Magnetic moments of Fe6WO12 (P1)

The starting structure is that of In6WO12 (R-3), with In replaced by Fe.

VASP relaxed the atoms and the lattice in PBE+U, with PBE PAW potentials (O, Fe_pv, W_sv), a 520 eV cutoff, Gaussian smearing of 0.05 eV, U = 5.3 eV on Fe d, U = 6.2 eV on W d and 4×4×4 k-points along the computed cell's own vectors. r2SCAN was run once at that geometry, with no U, from the same starting spins. The spins are collinear and spin–orbit coupling is left out, so no moment has an orbital part. An atom's moment is the part within a sphere round it, so the atoms' moments needn't add up to the cell's. In a test, such moments on V to Ni lay typically 0.2 to 0.4 μB from measured ordered moments. In a test, a search of spin orders like the one below ended with antiparallel spins for three in four known antiferromagnets, and with parallel ones for seven in eight ferromagnets.

Computing times, on virtual CPUs of a shared server
Method | k-points | Work | Runs | Total CPU time
PBE+U (VASP) | 4×4×4 | 1 cell of 19 atoms, relaxed | 7 | 98 min
r2SCAN (VASP) | 4×4×4 | 1 cell of 19 atoms, fixed geometry | 1 | 44 min
A total includes any relaxation, mostly from another method's geometry, and further runs for band edges, spin states, other properties or references, whose cells and meshes can differ.

The relaxed crystal lies within 0.1 Å of the higher symmetry R-3. In a test of crystals so near a higher symmetry, about one in twenty had stopped over 1 meV per atom short of its minimum. The PBE+U formation energy is against the pure elements, each relaxed by the same method but with no U on Fe or W. It includes the fitted corrections of Wang et al. (2021) that the Materials Project uses: −0.687 eV for each O, −2.256 eV for each Fe and −4.438 eV for each W. In a test on known compounds, such values lay typically 0.05 eV per atom from measured enthalpies, and over 0.18 in one case of ten. It doesn't show whether the crystal is stable against other compounds.

The crystal is triclinic (P1). Its 19-atom cell in extended XYZ format, in Å:
19
Lattice="4.5445 2.63 2.8285 -4.5462 2.6279 2.8332 -0.0026 -5.2591 2.8319" pbc="T T T"
O -0.834 -1.667 5.184
O -1.022 1.553 5.193
O 1.847 0.111 5.185
O 0.827 1.657 3.315
O 1.009 -1.549 3.305
O -1.86 -0.109 3.33
O 3.76 1.2 3.899
O 2.916 -2.671 4.59
O 0.842 3.867 4.585
O -3.771 -1.206 4.6
O -2.923 2.66 3.907
O -0.86 -3.877 3.9
Fe -0.894 -1.909 3.08
Fe -1.192 1.74 3.064
Fe 2.099 0.176 3.074
Fe 0.887 1.91 5.408
Fe 1.224 -1.723 5.413
Fe -2.099 -0.171 5.411
W -4.541 2.625 2.832

Spin moments in μB, in the same order of atoms:
PBE+U: −0.01 0.00 −0.01 0.01 −0.14 0.16 0.01 −0.12 0.00 0.01 −0.02 0.11 4.28 4.29 −4.27 4.27 −4.29 −4.28 0.00
r2SCAN: −0.02 0.00 −0.01 0.01 −0.17 0.21 0.01 −0.16 0.00 0.02 −0.02 0.14 4.07 4.08 −4.06 4.06 −4.08 −4.07 0.00

Net spin moment of the 19-atom cell: PBE+U gives 0.00 μB, r2SCAN gives 0.00 μB
Formation energy: PBE+U gives −1.764 eV/atom
Volume: PBE+U gives 10.69 Å³ per atom

In PBE+U the state given has antiparallel spins that cancel, and a gap at the computed k-points. Its spins started with sizes of 5 μB on Fe. The crystal was first relaxed from a start with parallel spins, and two other patterns of signs were then tried at that geometry. The lower lay 91 meV per atom of Fe below the first state, so it was relaxed in its turn and is the one given. The first had parallel spins, with a net moment of 30.00 μB for this cell. An order that wasn't tried may lie lower. The relaxation kept the symmetry of the atoms and their starting spins. Any distortions of under 0.02 Å were then averaged out. The crystal started in the space group R-3 and ended in P1. That change may belong to this one state at 0 K, and need not be seen in a sample.